Relaxed structures: Ga2Ta3

Films of Ga2Ta3 with (100) faces were cut to different thicknesses. Each has the bulk's composition, and bare surfaces. The in-plane lattice was held at the bulk's, and all atoms relaxed.

The (100) surface of Ga2Ta3 (P4/mbm), 3.4 Å film, relaxed in PBEsol (VASP):
5
Lattice="6.8292 0 0 0 3.474 0 0 0 15.3918" pbc="T T F"
Ga 0.633 0 6.441
Ta 5.421 1.737 7.069
Ta 3.415 0 7.696
Ta 1.408 1.737 8.323
Ga 6.196 0 8.95

The (100) surface of Ga2Ta3 (P4/mbm), 6.8 Å film, relaxed in PBEsol (VASP):
10
Lattice="6.8292 0 0 0 3.474 0 0 0 18.8052" pbc="T T F"
Ga 0.801 0 6.592
Ta 5.439 1.737 6.742
Ta 3.492 0 7.712
Ga 6.052 0 8.599
Ta 1.289 1.737 8.79
Ta 4.704 1.737 10.016
Ga 2.638 0 10.206
Ta 0.077 0 11.093
Ta 2.024 1.737 12.063
Ga 4.215 0 12.213

The (100) surface of Ga2Ta3 (P4/mbm), 10.2 Å film, relaxed in PBEsol (VASP):
15
Lattice="6.8292 0 0 0 3.474 0 0 0 22.2185" pbc="T T F"
Ga 0.747 0 6.581
Ta 5.362 1.737 6.725
Ta 3.425 0 7.699
Ga 6.012 0 8.574
Ta 1.228 1.737 8.797
Ta 4.635 1.737 9.939
Ga 2.549 0 10.229
Ta 0 0 11.109
Ga 4.28 0 11.99
Ta 2.194 1.737 12.279
Ta 5.601 1.737 13.421
Ga 0.817 0 13.645
Ta 3.404 0 14.52
Ta 1.467 1.737 15.494
Ga 6.082 0 15.637

The (100) surface of Ga2Ta3 (P4/mbm), 13.7 Å film, relaxed in PBEsol (VASP):
20
Lattice="6.8292 0 0 0 3.474 0 0 0 25.6319" pbc="T T F"
Ga 0.777 0 6.576
Ta 5.394 1.737 6.722
Ta 3.457 0 7.701
Ga 6.045 0 8.569
Ta 1.255 1.737 8.805
Ta 4.662 1.737 9.924
Ga 2.574 0 10.231
Ta 0.028 0 11.104
Ga 4.298 0 11.972
Ta 2.241 1.737 12.287
Ta 5.655 1.737 13.345
Ga 0.884 0 13.66
Ta 3.442 0 14.528
Ga 5.988 0 15.401
Ta 1.248 1.737 15.708
Ta 4.67 1.737 16.827
Ga 2.631 0 17.063
Ta 0.043 0 17.931
Ta 1.979 1.737 18.91
Ga 4.192 0 19.055
